Relaxed structures: CaPdNiP2

Films of CaPdNiP2 with (100) faces were cut to different thicknesses. Each has the bulk's composition, and bare surfaces. The in-plane lattice was held at the bulk's, and all atoms relaxed.

CaPdNiP2 (I-4m2), relaxed in PBEsol:
{"group": "I-4m2", "cell": {"a": 3.994, "c": 9.469}, "sites": [["Ca", "2a", 0, 0, 0], ["Ni", "2c", 0, 0.5, 0.25], ["P", "4e", 0, 0, 0.3826], ["Pd", "2d", 0, 0.5, 0.75]]}

The (100) surface of CaPdNiP2 (I-4m2), 4.0 Å film, relaxed in r2SCAN:
10
Lattice="4.0239 0 0 0 9.5314 0 0 0 14.9969" pbc="T T F"
Pd 0 7.427 6.312
P 2.012 8.571 6.27
Ca 2.012 4.449 6.524
P 2.012 1.254 6.723
Ni 0 2.127 7.157
Ni 2.012 6.893 7.839
P 0 6.02 8.274
Ca 0 9.215 8.473
Pd 2.012 2.661 8.685
P 0 3.805 8.727

The (100) surface of CaPdNiP2 (I-4m2), 4.0 Å film, relaxed in PBEsol:
10
Lattice="3.9937 0 0 0 9.4692 0 0 0 14.9969" pbc="T T F"
P 1.997 8.488 6.29
Pd 0 7.354 6.355
Ca 1.997 4.464 6.523
P 1.997 1.248 6.675
Ni 0 2.119 7.099
Ni 1.997 6.853 7.898
P 0 5.983 8.322
Ca 0 9.198 8.474
Pd 1.997 2.619 8.641
P 0 3.754 8.707

The (100) surface of CaPdNiP2 (I-4m2), 6.0 Å film, relaxed in r2SCAN:
15
Lattice="4.0239 0 0 0 9.5314 0 0 0 16.9937" pbc="T T F"
P 2.012 1.18 6.329
P 2.012 8.494 6.418
Ca 2.012 4.739 6.544
Pd 0 7.322 6.645
Ni 0 2.149 6.751
Pd 2.012 2.381 8.497
P 0 3.589 8.497
P 0 5.906 8.497
Ni 2.012 7.087 8.497
Ca 0 9.521 8.497
Ni 0 2.149 10.243
Pd 0 7.322 10.348
Ca 2.012 4.739 10.449
P 2.012 8.494 10.576
P 2.012 1.18 10.665

The (100) surface of CaPdNiP2 (I-4m2), 6.0 Å film, relaxed in PBEsol:
15
Lattice="3.9937 0 0 0 9.4692 0 0 0 16.9937" pbc="T T F"
P 1.997 1.183 6.333
P 1.997 8.428 6.435
Ca 1.997 4.706 6.553
Pd 0 7.267 6.65
Ni 0 2.142 6.754
Pd 1.997 2.352 8.497
P 0 3.565 8.497
P 0 5.869 8.497
Ni 1.997 7.055 8.497
Ca 0 9.459 8.497
Ni 0 2.142 10.24
Pd 0 7.267 10.344
Ca 1.997 4.706 10.441
P 1.997 8.428 10.559
P 1.997 1.183 10.661

The (100) surface of CaPdNiP2 (I-4m2), 8.0 Å film, relaxed in r2SCAN:
20
Lattice="4.0239 0 0 0 9.5314 0 0 0 18.9906" pbc="T T F"
P 2.012 1.232 6.412
P 2.012 8.56 6.442
Ca 2.012 4.594 6.525
Pd 0 7.384 6.572
Ni 0 2.184 6.817
P 0 5.856 8.318
Ni 2.012 7.152 8.382
P 0 3.604 8.503
Ca 0 0.005 8.561
Pd 2.012 2.322 8.641
Ca 2.012 4.771 10.429
Pd 0 7.087 10.35
P 2.012 8.369 10.487
Ni 0 2.386 10.609
P 2.012 1.09 10.673
Ni 2.012 6.949 12.174
Pd 2.012 2.618 12.418
P 0 3.795 12.549
Ca 0 9.359 12.466
P 0 5.998 12.579

The (100) surface of CaPdNiP2 (I-4m2), 8.0 Å film, relaxed in PBEsol:
20
Lattice="3.9937 0 0 0 9.4692 0 0 0 18.9906" pbc="T T F"
P 1.997 1.229 6.416
Ca 1.997 4.583 6.549
P 1.997 8.492 6.463
Pd 0 7.325 6.59
Ni 0 2.171 6.821
P 0 5.823 8.338
Ni 1.997 7.108 8.411
P 0 3.576 8.517
Ca 0 0.002 8.567
Pd 1.997 2.303 8.629
Ca 1.997 4.736 10.424
Pd 0 7.037 10.362
P 1.997 8.311 10.474
Ni 0 2.373 10.58
P 1.997 1.089 10.653
Ni 1.997 6.905 12.169
Pd 1.997 2.59 12.4
Ca 0 9.317 12.441
P 0 3.757 12.528
P 0 5.964 12.574
